Relaxed structures from a DFT study of C on O's site in ZrO2 (P21/c)

They can include metastable forms and reference structures, such as a clean host or a free molecule. Learned potentials proposed many of the starting structures, and made any amorphous part.

A periodic cell (CO47Zr24, charge -2), relaxed in r2SCAN:
72
Lattice="6.0144 -5.2253 -5.2696 6.0144 5.2253 -5.2696 3.4302 0 10.5104" pbc="T T T"
O 8.528 0.848 -7.076
Zr 10.285 -0.222 -6.803
Zr 7.359 -2.841 -6.399
Zr 7.366 2.379 -6.345
O 9.106 -1.76 -6.106
O 10.901 1.257 -5.382
O 6.285 -1.265 -5.256
O 11.43 -1.266 -5.165
O 6.251 3.962 -5.145
O 8.127 -3.49 -4.475
O 8.084 1.775 -4.447
Zr 9.847 -2.389 -4.186
Zr 9.805 2.824 -4.165
Zr 4.743 -2.369 -4.133
Zr 12.073 0.236 -3.752
Zr 6.862 0.134 -3.713
O 8.709 -0.845 -3.49
O 5.309 -3.983 -2.77
O 10.518 1.356 -2.755
O 5.325 1.396 -2.742
C 5.846 -1.356 -2.56
O 11.003 -1.347 -2.536
O 5.848 3.877 -2.519
O 2.505 0.896 -1.856
O 7.684 -4.34 -1.845
O 7.723 0.92 -1.829
O 12.824 0.868 -1.814
Zr 4.307 -0.268 -1.575
Zr 9.406 -0.219 -1.553
Zr 14.562 -0.218 -1.545
Zr 6.447 -2.809 -1.146
Zr 6.491 2.379 -1.12
O 3.045 -1.742 -0.806
O 8.254 -1.747 -0.832
O 8.208 3.503 -0.811
O 4.944 1.263 -0.114
O 10.054 1.271 -0.131
O 10.573 -1.261 0.086
O 5.373 -1.285 0.167
O 7.241 -3.478 0.849
O 7.25 1.734 0.813
O 12.377 1.737 0.808
Zr 8.97 -2.391 1.073
Zr 8.971 2.833 1.099
Zr 0.911 0.232 1.528
Zr 6.041 0.213 1.516
Zr 11.221 0.224 1.498
O 2.636 -0.869 1.827
O 7.789 -0.865 1.788
O 12.94 -0.892 1.788
O 7.784 4.352 1.806
O 9.599 -3.884 2.492
O 9.641 1.338 2.495
O 4.479 1.351 2.506
O 10.121 -1.359 2.688
O 10.097 3.874 2.744
O 4.957 -1.332 2.77
O 6.81 0.88 3.429
Zr 3.378 -0.214 3.736
Zr 8.552 -0.223 3.705
Zr 5.631 2.393 4.144
Zr 5.638 -2.825 4.173
O 7.347 -1.714 4.421
O 7.362 3.484 4.421
O 9.23 -3.961 5.122
O 4.053 1.274 5.133
O 9.175 1.262 5.128
O 4.51 -1.27 5.377
O 6.383 1.741 6.05
Zr 8.127 2.83 6.352
Zr 5.201 0.221 6.789
O 6.829 -0.925 7.046

A periodic cell (CO47Zr24), relaxed in r2SCAN:
72
Lattice="6.0144 -5.2253 -5.2696 6.0144 5.2253 -5.2696 3.4302 0 10.5104" pbc="T T T"
O 8.529 0.848 -7.083
Zr 10.283 -0.219 -6.812
Zr 7.395 -2.826 -6.422
Zr 7.358 2.366 -6.342
O 9.128 -1.79 -6.131
O 10.896 1.29 -5.424
O 6.327 -1.327 -5.257
O 11.406 -1.24 -5.153
O 6.227 3.917 -5.148
O 8.142 -3.539 -4.522
O 8.083 1.727 -4.455
Zr 9.814 -2.365 -4.159
Zr 9.81 2.798 -4.162
Zr 12.073 0.235 -3.762
Zr 6.778 0.186 -3.732
O 8.591 -0.892 -3.467
O 4.43 -0.725 -3.44
O 5.35 -4.027 -2.807
O 10.5 1.339 -2.771
O 5.341 1.458 -2.669
C 5.514 -1.339 -2.609
O 10.96 -1.333 -2.538
O 5.855 3.895 -2.514
O 7.678 -4.304 -1.86
O 2.491 0.816 -1.929
O 7.672 0.908 -1.843
O 12.83 0.885 -1.815
Zr 14.532 -0.271 -1.563
Zr 9.364 -0.208 -1.57
Zr 4.248 -0.151 -1.347
Zr 6.404 -2.785 -1.176
Zr 6.505 2.414 -1.101
O 3.013 -1.703 -0.804
O 8.151 -1.695 -0.832
O 8.236 3.506 -0.805
O 10.063 1.281 -0.132
O 4.948 1.314 -0.041
O 10.514 -1.262 0.075
O 5.377 -1.259 0.188
O 7.205 -3.477 0.784
O 7.272 1.73 0.821
O 12.351 1.8 0.856
Zr 8.909 -2.357 1.052
Zr 8.985 2.815 1.097
Zr 0.944 0.171 1.518
Zr 11.187 0.206 1.512
Zr 6.054 0.237 1.565
O 2.646 -0.896 1.839
O 7.766 -0.872 1.834
O 12.921 -0.892 1.774
O 7.789 4.349 1.803
O 9.591 -3.867 2.457
O 9.629 1.337 2.514
O 4.469 1.363 2.534
O 10.114 -1.35 2.681
O 10.135 3.886 2.722
O 4.947 -1.341 2.779
O 6.804 0.882 3.457
Zr 3.369 -0.199 3.734
Zr 8.545 -0.242 3.737
Zr 5.61 -2.818 4.147
Zr 5.605 2.402 4.146
O 7.328 -1.727 4.449
O 7.329 3.478 4.432
O 9.266 -4.015 5.063
O 9.171 1.25 5.147
O 4.006 1.297 5.143
O 4.556 -1.236 5.393
O 6.373 1.676 6.056
Zr 8.207 -2.617 6.23
Zr 8.107 2.822 6.377
Zr 5.054 0.3 6.757

A periodic cell (CO47Zr24, charge +2), relaxed in r2SCAN:
72
Lattice="6.0144 -5.2253 -5.2696 6.0144 5.2253 -5.2696 3.4302 0 10.5104" pbc="T T T"
O 8.53 0.941 -7.084
Zr 10.225 -0.167 -6.784
Zr 7.323 -2.804 -6.352
Zr 7.316 2.427 -6.38
O 9.043 -1.661 -6.043
O 10.936 1.304 -5.363
O 11.404 -1.262 -5.177
O 6.264 3.961 -5.169
O 6.175 -1.292 -5.043
O 8.078 -3.454 -4.443
O 8.027 1.758 -4.313
Zr 9.749 2.747 -4.186
Zr 9.789 -2.366 -4.143
Zr 6.818 0.197 -3.756
Zr 12.075 0.216 -3.749
O 8.603 -0.813 -3.414
O 5.388 1.484 -2.751
O 5.422 -3.669 -2.749
O 10.435 1.293 -2.742
O 10.976 -1.357 -2.539
O 5.798 3.993 -2.516
O 12.803 0.843 -1.852
O 2.5 0.999 -1.891
O 7.694 -4.51 -1.807
C 6.334 -0.738 -1.586
Zr 14.557 -0.223 -1.595
Zr 9.459 -0.298 -1.499
Zr 4.141 -0.103 -1.504
O 7.291 0.326 -1.481
Zr 6.654 -2.923 -1.102
Zr 6.405 2.496 -1.083
O 8.283 3.298 -0.992
O 8.48 -1.982 -0.874
O 3.106 -1.749 -0.777
O 5.736 -1.076 -0.281
O 10.007 1.221 -0.14
O 4.849 1.325 -0.081
O 10.619 -1.283 0.134
O 12.316 1.715 0.726
O 7.195 1.842 0.818
O 7.238 -3.452 0.855
Zr 8.986 2.818 1.046
Zr 9 -2.417 1.12
Zr 0.914 0.213 1.518
Zr 11.163 0.209 1.527
Zr 6.099 0.296 1.518
O 2.667 -0.835 1.731
O 7.834 -0.815 1.731
O 7.828 4.385 1.721
O 12.93 -0.829 1.808
O 9.645 -3.893 2.487
O 4.476 1.336 2.529
O 9.612 1.37 2.498
O 4.999 -1.39 2.559
O 10.162 3.886 2.696
O 10.105 -1.322 2.781
O 6.808 0.872 3.409
Zr 3.438 -0.255 3.661
Zr 8.512 -0.208 3.714
Zr 5.569 -2.861 4.07
Zr 5.618 2.382 4.161
O 7.325 -1.775 4.342
O 7.368 3.48 4.394
O 9.182 -3.975 5.107
O 9.219 1.259 5.111
O 4.099 1.202 5.162
O 4.556 -1.307 5.296
O 6.429 1.709 6.035
Zr 7.988 -2.492 6.239
Zr 8.095 2.891 6.337
Zr 5.208 0.219 6.738
O 7.078 -0.867 7.099

A periodic cell (CO47Zr24, charge +4), relaxed in r2SCAN:
72
Lattice="6.0144 -5.2253 -5.2696 6.0144 5.2253 -5.2696 3.4302 0 10.5104" pbc="T T T"
O 8.487 0.887 -7.107
Zr 10.162 -0.235 -6.813
Zr 7.326 2.436 -6.409
Zr 7.32 -2.827 -6.342
O 9.048 -1.736 -6.066
O 10.885 1.217 -5.362
O 11.4 -1.286 -5.184
O 6.245 3.955 -5.16
O 6.227 -1.283 -5.099
O 8.069 -3.458 -4.433
O 8.077 1.764 -4.417
Zr 9.804 -2.41 -4.157
Zr 9.799 2.881 -4.182
Zr 6.906 0.259 -3.907
Zr 12.13 0.191 -3.766
O 8.66 -0.812 -3.421
O 10.494 1.344 -2.775
O 5.338 -3.687 -2.743
O 5.472 1.33 -2.734
O 11.049 -1.368 -2.562
O 5.764 3.944 -2.53
O 12.795 0.848 -1.853
O 7.637 -4.367 -1.793
O 2.495 0.865 -1.797
C 7.153 -0.727 -1.593
Zr 9.699 -0.161 -1.602
Zr 14.542 -0.246 -1.56
O 7.553 0.522 -1.563
Zr 4.16 -0.137 -1.476
Zr 6.403 2.518 -1.059
Zr 6.364 -2.992 -1.045
O 7.976 -1.517 -0.936
O 8.248 3.373 -0.934
O 3.051 -1.731 -0.813
O 10.066 1.262 -0.164
O 4.877 1.295 -0.1
O 10.451 -1.31 0.048
O 5.382 -1.277 0.052
O 7.271 -3.485 0.76
O 12.314 1.741 0.752
O 7.205 1.776 0.797
Zr 8.97 2.805 1.056
Zr 9.013 -2.447 1.181
Zr 0.884 0.227 1.527
Zr 6.053 0.227 1.516
Zr 11.165 0.2 1.504
O 7.796 -0.884 1.74
O 12.896 -0.877 1.777
O 2.618 -0.825 1.782
O 7.828 4.364 1.754
O 9.664 -3.893 2.507
O 4.457 1.347 2.533
O 9.605 1.339 2.461
O 10.108 -1.355 2.739
O 4.938 -1.336 2.689
O 10.14 3.883 2.7
O 6.797 0.842 3.413
Zr 3.382 -0.211 3.717
Zr 8.529 -0.2 3.676
Zr 5.602 -2.791 4.085
Zr 5.646 2.34 4.159
O 7.348 -1.764 4.343
O 7.345 3.471 4.434
O 9.181 -3.978 5.117
O 9.199 1.279 5.079
O 4.03 1.27 5.167
O 4.551 -1.263 5.338
O 6.401 1.689 6.066
Zr 7.995 -2.493 6.197
Zr 8.107 2.843 6.339
Zr 5.211 0.19 6.763
O 7.189 -0.862 7.128

A periodic cell (CO47Zr24, charge -1, atomic moments summing to 0.6 μB), relaxed in r2SCAN:
72
Lattice="6.0144 -5.2253 -5.2696 6.0144 5.2253 -5.2696 3.4302 0 10.5104" pbc="T T T"
O 8.53 0.863 -7.076
Zr 10.27 -0.227 -6.8
Zr 7.346 -2.839 -6.38
Zr 7.364 2.398 -6.365
O 9.088 -1.756 -6.103
O 10.907 1.25 -5.378
O 6.258 -1.271 -5.186
O 11.421 -1.272 -5.167
O 6.252 3.963 -5.152
O 8.117 -3.49 -4.467
O 8.104 1.795 -4.453
Zr 9.84 -2.39 -4.182
Zr 9.837 2.838 -4.179
Zr 6.906 0.204 -3.762
Zr 12.062 0.218 -3.741
O 8.714 -0.825 -3.504
O 5.322 -3.948 -2.761
O 5.333 1.395 -2.758
O 10.505 1.356 -2.754
C 5.904 -1.346 -2.52
O 10.991 -1.349 -2.528
O 5.838 3.887 -2.523
O 2.499 0.891 -1.851
O 7.681 -4.376 -1.834
O 7.679 0.877 -1.831
O 12.817 0.86 -1.813
Zr 4.267 -0.235 -1.568
Zr 9.398 -0.227 -1.549
Zr 14.557 -0.219 -1.548
Zr 6.478 -2.882 -1.112
Zr 6.485 2.386 -1.124
O 8.248 -1.759 -0.828
O 3.053 -1.722 -0.813
O 8.22 3.483 -0.83
O 4.928 1.269 -0.124
O 10.062 1.264 -0.133
O 5.408 -1.269 0.119
O 10.564 -1.267 0.098
O 7.249 1.733 0.8
O 12.389 1.737 0.806
O 7.242 -3.492 0.856
Zr 8.967 -2.39 1.084
Zr 8.971 2.831 1.091
Zr 0.911 0.222 1.522
Zr 6.051 0.221 1.507
Zr 11.209 0.219 1.505
O 2.65 -0.866 1.812
O 7.79 -0.867 1.798
O 12.935 -0.885 1.793
O 7.781 4.344 1.805
O 9.607 -3.88 2.497
O 4.483 1.347 2.505
O 9.637 1.343 2.493
O 4.974 -1.339 2.746
O 10.118 -1.349 2.72
O 10.105 3.88 2.732
O 6.812 0.878 3.429
Zr 3.396 -0.227 3.727
Zr 8.541 -0.22 3.714
Zr 5.626 2.391 4.147
Zr 5.631 -2.833 4.158
O 7.354 -1.732 4.433
O 7.359 3.484 4.424
O 9.21 -3.958 5.13
O 4.05 1.266 5.136
O 9.199 1.271 5.118
O 4.523 -1.275 5.368
O 6.383 1.735 6.053
Zr 8.116 2.838 6.348
Zr 8.125 -2.384 6.381
Zr 5.187 0.226 6.778
O 6.86 -0.903 7.046

A periodic cell (CO47Zr24, charge +1, atomic moments summing to 0.6 μB), relaxed in r2SCAN:
72
Lattice="6.0144 -5.2253 -5.2696 6.0144 5.2253 -5.2696 3.4302 0 10.5104" pbc="T T T"
O 8.542 0.877 -7.092
Zr 10.279 -0.211 -6.817
Zr 7.397 -2.8 -6.418
Zr 7.359 2.389 -6.361
O 9.118 -1.757 -6.104
O 10.903 1.3 -5.42
O 6.299 -1.293 -5.219
O 11.41 -1.234 -5.158
O 6.237 3.917 -5.148
O 8.145 -3.529 -4.506
O 8.107 1.733 -4.458
Zr 9.829 -2.369 -4.15
Zr 9.85 2.823 -4.15
Zr 12.077 0.223 -3.76
Zr 6.904 0.25 -3.76
O 8.582 -0.902 -3.446
O 4.096 -0.953 -3.269
O 5.367 -3.971 -2.804
O 10.498 1.332 -2.768
C 5.312 -1.326 -2.67
O 5.335 1.379 -2.696
O 10.96 -1.332 -2.534
O 5.844 3.878 -2.523
O 2.473 0.864 -1.908
O 7.667 0.893 -1.851
O 7.677 -4.317 -1.841
O 12.841 0.884 -1.836
Zr 14.537 -0.276 -1.572
Zr 9.384 -0.212 -1.548
Zr 4.184 -0.089 -1.284
Zr 6.435 -2.82 -1.14
Zr 6.508 2.418 -1.105
O 3.014 -1.678 -0.755
O 8.139 -1.694 -0.84
O 8.24 3.497 -0.818
O 10.058 1.273 -0.137
O 4.95 1.351 -0.03
O 10.511 -1.27 0.079
O 5.392 -1.24 0.173
O 7.207 -3.477 0.768
O 7.28 1.731 0.804
O 12.363 1.756 0.801
Zr 8.921 -2.361 1.062
Zr 8.994 2.816 1.087
Zr 0.953 0.17 1.516
Zr 11.197 0.207 1.51
Zr 6.077 0.247 1.566
O 2.651 -0.893 1.844
O 7.783 -0.863 1.819
O 12.924 -0.898 1.786
O 7.795 4.342 1.797
O 9.597 -3.865 2.446
O 9.638 1.345 2.509
O 4.478 1.36 2.54
O 10.121 -1.341 2.697
O 10.152 3.892 2.719
O 4.958 -1.344 2.763
O 6.821 0.891 3.449
Zr 3.385 -0.204 3.737
Zr 8.557 -0.221 3.723
Zr 5.607 -2.829 4.133
Zr 5.612 2.398 4.151
O 7.338 -1.73 4.409
O 7.334 3.48 4.442
O 9.29 -4.027 5.046
O 4.02 1.291 5.147
O 9.2 1.258 5.145
O 4.566 -1.244 5.385
Zr 8.206 -2.637 6.136
O 6.394 1.656 6.052
Zr 8.11 2.816 6.371
Zr 5.072 0.291 6.758

A periodic cell (CO47Zr24, charge +3, atomic moments summing to 0.6 μB), relaxed in r2SCAN:
72
Lattice="6.0144 -5.2253 -5.2696 6.0144 5.2253 -5.2696 3.4302 0 10.5104" pbc="T T T"
O 8.536 0.925 -7.148
Zr 10.207 -0.246 -6.801
Zr 7.334 2.41 -6.413
Zr 7.323 -2.804 -6.321
O 8.999 -1.643 -5.955
O 10.867 1.197 -5.349
O 11.419 -1.308 -5.168
O 6.217 3.963 -5.16
O 6.201 -1.249 -5.074
O 8.159 -3.574 -4.493
O 8.146 1.671 -4.54
Zr 9.903 -2.488 -4.209
Zr 9.817 2.856 -4.205
Zr 6.84 0.359 -3.829
Zr 12.074 0.176 -3.744
O 8.346 -1.141 -3.294
O 10.482 1.341 -2.768
O 5.305 -3.8 -2.734
O 5.342 1.311 -2.741
O 10.865 -1.315 -2.569
O 5.772 3.888 -2.532
C 7.447 -1.572 -2.379
O 12.827 0.891 -1.874
O 7.755 0.977 -1.944
O 7.652 -4.417 -1.807
O 2.52 0.937 -1.835
Zr 14.542 -0.234 -1.552
Zr 4.141 -0.134 -1.476
Zr 9.491 -0.032 -1.513
O 8.044 -1.595 -1.115
Zr 6.527 2.421 -1.126
Zr 6.404 -3.007 -1.041
O 3.003 -1.678 -0.791
O 8.242 3.502 -0.81
O 4.923 1.292 -0.112
O 10.088 1.315 -0.125
O 5.388 -1.289 -0.015
O 10.403 -1.268 0.081
O 12.384 1.688 0.723
O 7.276 -3.518 0.775
O 7.277 1.702 0.751
Zr 8.975 2.847 1.084
Zr 9.01 -2.462 1.17
Zr 0.9 0.212 1.538
Zr 6.098 0.193 1.486
Zr 11.174 0.21 1.518
O 2.596 -0.922 1.828
O 7.799 -0.911 1.751
O 12.852 -0.937 1.84
O 7.761 4.307 1.835
O 9.666 -3.893 2.503
O 4.493 1.325 2.503
O 9.616 1.341 2.481
O 4.969 -1.348 2.669
O 10.131 3.9 2.705
O 10.097 -1.347 2.766
O 6.813 0.893 3.385
Zr 3.404 -0.225 3.713
Zr 8.523 -0.193 3.707
Zr 5.632 -2.801 4.091
Zr 5.599 2.387 4.129
O 7.347 -1.738 4.384
O 7.277 3.541 4.462
O 9.206 -3.951 5.125
O 4.028 1.282 5.141
O 9.169 1.32 5.095
O 4.582 -1.256 5.349
O 6.382 1.691 6.015
Zr 8.04 -2.493 6.245
Zr 8.068 2.86 6.333
Zr 5.225 0.202 6.757
O 7.125 -0.89 7.144

A periodic cell (CO47Zr24, charge -2), relaxed in r2SCAN:
72
Lattice="6.0144 -5.2253 -5.2696 6.0144 5.2253 -5.2696 3.4302 0 10.5104" pbc="T T T"
O 8.515 0.839 -7.058
Zr 10.331 -0.197 -6.813
Zr 7.359 -2.838 -6.369
Zr 7.353 2.392 -6.358
O 9.098 -1.734 -6.103
O 10.859 1.278 -5.35
O 6.263 -1.266 -5.173
O 11.427 -1.275 -5.173
O 6.231 3.935 -5.164
O 8.102 -3.454 -4.464
O 8.074 1.767 -4.414
Zr 9.838 -2.388 -4.186
Zr 9.86 2.827 -4.159
Zr 12.099 0.236 -3.78
Zr 6.912 0.2 -3.743
O 8.658 -0.866 -3.468
O 5.171 -3.865 -2.797
O 5.336 1.312 -2.764
O 10.476 1.319 -2.742
O 5.822 -1.349 -2.558
O 5.783 3.797 -2.552
O 10.983 -1.356 -2.543
O 7.634 0.803 -1.796
O 12.799 0.822 -1.803
O 2.519 0.862 -1.813
C 7.481 -4.553 -1.64
Zr 4.258 -0.232 -1.54
Zr 9.408 -0.239 -1.535
Zr 14.567 -0.216 -1.532
Zr 6.467 -2.87 -1.107
Zr 6.499 2.378 -1.114
O 8.307 3.307 -0.872
O 3.073 -1.768 -0.843
O 8.243 -1.757 -0.819
O 10.057 1.238 -0.116
O 4.903 1.281 -0.13
O 10.571 -1.271 0.098
O 5.345 -1.208 0.112
O 7.201 1.777 0.847
O 12.361 1.757 0.797
O 7.133 -3.324 0.971
Zr 8.955 -2.393 1.088
Zr 8.975 2.812 1.084
Zr 6.035 0.208 1.527
Zr 11.222 0.213 1.518
Zr 0.95 0.23 1.63
O 12.936 -0.882 1.774
O 2.697 -0.842 1.751
O 7.83 -0.794 1.771
O 7.827 4.396 1.751
O 9.628 -3.889 2.499
O 4.486 1.344 2.509
O 9.636 1.345 2.507
O 5.032 -1.395 2.703
O 10.111 -1.362 2.719
O 10.12 3.877 2.74
O 6.797 0.849 3.463
Zr 3.318 -0.197 3.731
Zr 8.54 -0.223 3.71
Zr 5.607 -2.844 4.132
Zr 5.611 2.381 4.151
O 7.362 -1.763 4.388
O 7.356 3.463 4.401
O 9.19 -3.938 5.107
O 9.197 1.25 5.128
O 4.06 1.283 5.167
O 4.543 -1.285 5.39
O 6.379 1.729 6.067
Zr 8.107 -2.401 6.332
Zr 8.115 2.82 6.333
Zr 5.182 0.208 6.771
O 6.917 -0.874 7.046

A periodic cell (CO47Zr24), relaxed in r2SCAN:
72
Lattice="6.0144 -5.2253 -5.2696 6.0144 5.2253 -5.2696 3.4302 0 10.5104" pbc="T T T"
O 8.513 0.838 -7.087
Zr 10.214 -0.244 -6.74
Zr 7.342 2.379 -6.385
O 9.03 -1.798 -5.976
O 10.941 1.263 -5.405
O 6.211 3.881 -5.184
O 6.275 -1.302 -5.148
O 11.39 -1.272 -5.124
O 8.12 1.703 -4.516
Zr 9.829 2.836 -4.191
Zr 9.875 -2.382 -4.058
O 8.126 -3.542 -4.004
Zr 12.091 0.245 -3.788
Zr 6.929 0.233 -3.748
O 8.663 -0.839 -3.433
O 10.543 1.367 -2.79
O 5.259 -3.917 -2.748
O 5.345 1.35 -2.749
C 8.037 -3.733 -2.496
O 5.807 -1.317 -2.541
O 10.977 -1.328 -2.492
O 5.8 3.899 -2.488
O 7.724 0.99 -1.901
O 12.899 0.988 -1.934
O 2.493 0.885 -1.753
Zr 14.539 -0.229 -1.572
Zr 4.237 -0.204 -1.511
Zr 9.394 -0.191 -1.532
Zr 6.511 -2.814 -1.202
Zr 6.498 2.399 -1.101
O 3.053 -1.747 -0.841
O 8.15 3.645 -0.784
O 8.117 -1.513 -0.695
O 10.091 1.297 -0.164
O 4.93 1.289 -0.131
O 5.362 -1.254 0.103
O 10.542 -1.271 0.108
O 7.384 -3.682 0.539
O 7.327 1.671 0.728
O 12.438 1.681 0.754
Zr 8.978 -2.397 1.03
Zr 8.991 2.864 1.063
Zr 0.746 0.118 1.522
Zr 6.125 0.193 1.48
Zr 11.227 0.219 1.489
O 2.542 -0.962 1.79
O 7.742 -1.02 1.901
O 12.911 -0.942 1.86
O 7.737 4.277 1.861
O 9.634 -3.887 2.465
O 4.677 1.337 2.458
O 9.657 1.336 2.465
O 10.128 -1.365 2.719
O 4.929 -1.306 2.728
O 10.099 3.891 2.728
O 6.916 0.92 3.404
Zr 3.331 -0.136 3.594
Zr 8.554 -0.237 3.727
Zr 5.621 -2.793 4.127
Zr 10.738 -2.793 4.085
Zr 5.658 2.371 4.133
O 7.343 -1.697 4.497
O 7.302 3.557 4.488
O 9.285 -3.969 5.125
O 9.204 1.243 5.13
O 4.089 1.282 5.096
O 4.562 -1.288 5.397
O 6.399 1.69 6.053
Zr 8.097 -2.378 6.369
Zr 8.079 2.798 6.354
Zr 5.177 0.2 6.765
O 6.902 -0.886 7.095

A periodic cell (CO47Zr24, atomic moments summing to 1.2 μB), relaxed in r2SCAN:
72
Lattice="6.0144 -5.2253 -5.2696 6.0144 5.2253 -5.2696 3.4302 0 10.5104" pbc="T T T"
O 8.531 0.854 -7.082
Zr 10.282 -0.214 -6.809
Zr 7.337 -2.816 -6.37
Zr 7.358 2.386 -6.383
O 9.089 -1.748 -6.098
O 10.866 1.282 -5.381
O 6.261 -1.27 -5.159
O 11.418 -1.257 -5.181
O 6.267 3.955 -5.167
O 8.093 -3.473 -4.417
O 8.075 1.766 -4.44
Zr 9.839 -2.393 -4.175
Zr 9.829 2.817 -4.167
Zr 12.077 0.221 -3.774
Zr 6.913 0.219 -3.747
O 8.655 -0.857 -3.48
O 5.349 -3.863 -2.764
O 10.483 1.321 -2.754
O 5.336 1.361 -2.757
O 10.982 -1.36 -2.548
O 5.794 -1.304 -2.545
O 5.842 3.884 -2.537
O 7.647 0.839 -1.805
O 12.809 0.818 -1.821
O 2.492 0.872 -1.805
C 7.606 -4.441 -1.581
Zr 14.566 -0.219 -1.566
Zr 4.226 -0.184 -1.538
Zr 9.398 -0.234 -1.55
Zr 6.368 -2.738 -1.09
Zr 6.499 2.403 -1.122
O 8.21 -1.78 -0.862
O 8.282 3.418 -0.868
O 3.081 -1.759 -0.848
O 10.067 1.248 -0.126
O 4.911 1.296 -0.131
O 10.547 -1.281 0.083
O 5.35 -1.21 0.118
O 12.396 1.734 0.8
O 7.224 1.782 0.823
O 7.158 -3.382 0.89
Zr 8.951 -2.404 1.073
Zr 8.985 2.826 1.081
Zr 0.92 0.188 1.505
Zr 6.07 0.234 1.509
Zr 11.206 0.203 1.503
O 2.665 -0.862 1.785
O 12.956 -0.866 1.777
O 7.827 -0.817 1.761
O 7.817 4.388 1.753
O 9.62 -3.878 2.494
O 4.488 1.332 2.508
O 9.639 1.343 2.496
O 5.025 -1.398 2.7
O 10.119 -1.352 2.719
O 10.123 3.876 2.719
O 6.792 0.841 3.455
Zr 3.503 -0.282 3.722
Zr 8.542 -0.218 3.711
Zr 5.642 -2.871 4.141
Zr 5.625 2.395 4.146
O 7.383 -1.778 4.395
O 7.38 3.457 4.4
O 9.208 -3.964 5.12
O 4.058 1.251 5.143
O 9.201 1.262 5.12
O 4.577 -1.294 5.369
O 6.372 1.757 6.076
Zr 8.104 -2.388 6.337
Zr 8.112 2.829 6.336
Zr 5.187 0.221 6.773
O 6.923 -0.854 7.038

A periodic cell (CO47Zr24, charge +2), relaxed in r2SCAN:
72
Lattice="6.0144 -5.2253 -5.2696 6.0144 5.2253 -5.2696 3.4302 0 10.5104" pbc="T T T"
O 8.473 0.823 -7.053
Zr 10.17 -0.278 -6.757
Zr 7.344 2.4 -6.371
O 9.036 -1.858 -5.978
O 10.815 1.25 -5.355
O 6.301 -1.271 -5.183
O 11.422 -1.263 -5.183
O 6.218 3.965 -5.15
O 8.024 1.846 -4.375
Zr 9.784 2.866 -4.154
Zr 9.928 -2.369 -4.092
Zr 6.935 0.205 -3.754
Zr 12.08 0.228 -3.77
O 8.771 -0.704 -3.561
O 8.07 -3.337 -3.549
O 5.284 -3.926 -2.718
O 5.358 1.361 -2.742
O 10.492 1.351 -2.734
O 5.788 -1.333 -2.565
O 11.031 -1.333 -2.55
O 5.821 3.919 -2.513
C 8.162 -3.586 -2.097
O 12.873 0.94 -1.9
O 7.625 0.73 -1.737
O 2.465 0.868 -1.74
Zr 9.444 -0.164 -1.621
Zr 14.549 -0.216 -1.563
Zr 4.224 -0.172 -1.532
O 8.331 -2.309 -1.356
Zr 6.243 -2.83 -1.151
Zr 6.505 2.395 -1.11
O 8.205 3.554 -0.862
O 3.076 -1.755 -0.816
O 10.092 1.285 -0.159
O 4.894 1.297 -0.114
O 10.402 -1.271 0.026
O 5.377 -1.241 0.086
O 7.228 -3.545 0.64
O 12.452 1.682 0.764
O 7.257 1.769 0.775
Zr 8.958 -2.501 1.013
Zr 8.983 2.848 1.068
Zr 6.108 0.219 1.474
Zr 11.191 0.213 1.468
Zr 0.793 0.147 1.551
O 7.817 -0.918 1.662
O 2.596 -0.767 1.822
O 7.794 4.357 1.806
O 12.882 -0.946 1.855
O 9.605 -3.87 2.459
O 9.648 1.342 2.457
O 4.645 1.36 2.489
O 10.113 -1.362 2.659
O 4.972 -1.333 2.708
O 10.104 3.886 2.742
O 6.882 0.874 3.408
Zr 3.46 -0.189 3.701
Zr 8.563 -0.201 3.677
Zr 10.72 -2.751 4.027
Zr 5.646 -2.812 4.142
Zr 5.663 2.375 4.138
O 7.398 -1.732 4.422
O 7.324 3.538 4.459
O 9.203 1.257 5.112
O 9.373 -3.932 5.155
O 4.106 1.239 5.152
O 4.57 -1.284 5.379
O 6.389 1.721 6.064
Zr 8.115 -2.373 6.325
Zr 8.097 2.808 6.352
Zr 5.201 0.193 6.782
O 6.916 -0.877 7.069

A periodic cell (CO47Zr24, charge +4), relaxed in r2SCAN:
72
Lattice="6.0144 -5.2253 -5.2696 6.0144 5.2253 -5.2696 3.4302 0 10.5104" pbc="T T T"
O 8.483 0.827 -7.068
Zr 10.162 -0.287 -6.786
Zr 7.342 2.388 -6.379
O 9.065 -1.872 -5.994
O 10.782 1.257 -5.319
O 6.312 -1.296 -5.16
O 11.471 -1.235 -5.217
O 6.203 3.929 -5.16
O 7.985 1.868 -4.351
Zr 10.033 -2.301 -4.153
Zr 9.725 2.864 -4.121
Zr 6.943 0.181 -3.76
Zr 12.129 0.246 -3.768
O 8.084 -3.271 -3.624
O 8.829 -0.654 -3.629
O 5.364 -3.957 -2.65
O 5.356 1.327 -2.734
O 10.535 1.377 -2.733
O 11.079 -1.308 -2.567
O 5.792 -1.362 -2.529
O 5.809 3.868 -2.537
C 8.097 -3.346 -2.317
O 12.919 0.972 -1.935
Zr 9.492 -0.098 -1.667
O 7.641 0.704 -1.741
O 2.463 0.861 -1.73
O 8.36 -2.281 -1.607
Zr 14.551 -0.233 -1.556
Zr 4.205 -0.163 -1.535
Zr 6.517 2.357 -1.127
Zr 6.116 -2.793 -1.028
O 8.216 3.54 -0.878
O 3.082 -1.773 -0.8
O 10.12 1.286 -0.154
O 4.909 1.299 -0.092
O 10.324 -1.293 0.003
O 5.354 -1.26 0.117
O 7.269 -3.522 0.545
O 12.481 1.659 0.77
O 7.252 1.758 0.781
Zr 8.988 -2.493 1.106
Zr 8.982 2.825 1.082
Zr 0.763 0.042 1.537
Zr 6.093 0.233 1.513
Zr 11.194 0.209 1.472
O 7.771 -0.95 1.707
O 12.881 -0.955 1.847
O 7.816 4.364 1.795
O 2.598 -0.725 1.859
O 9.624 -3.872 2.495
O 9.641 1.329 2.459
O 4.529 1.373 2.534
O 10.104 -1.359 2.677
O 4.951 -1.329 2.748
O 10.105 3.873 2.745
O 6.838 0.878 3.406
Zr 8.548 -0.198 3.693
Zr 3.506 -0.26 3.766
Zr 10.725 -2.753 4.049
Zr 5.685 -2.823 4.164
Zr 5.639 2.388 4.154
O 7.4 -1.717 4.464
O 7.306 3.532 4.459
O 9.196 1.239 5.115
O 9.394 -3.955 5.195
O 4.038 1.23 5.151
O 4.568 -1.29 5.373
O 6.344 1.72 6.066
Zr 8.124 -2.382 6.349
Zr 8.075 2.765 6.348
Zr 5.195 0.176 6.799
O 6.914 -0.884 7.084
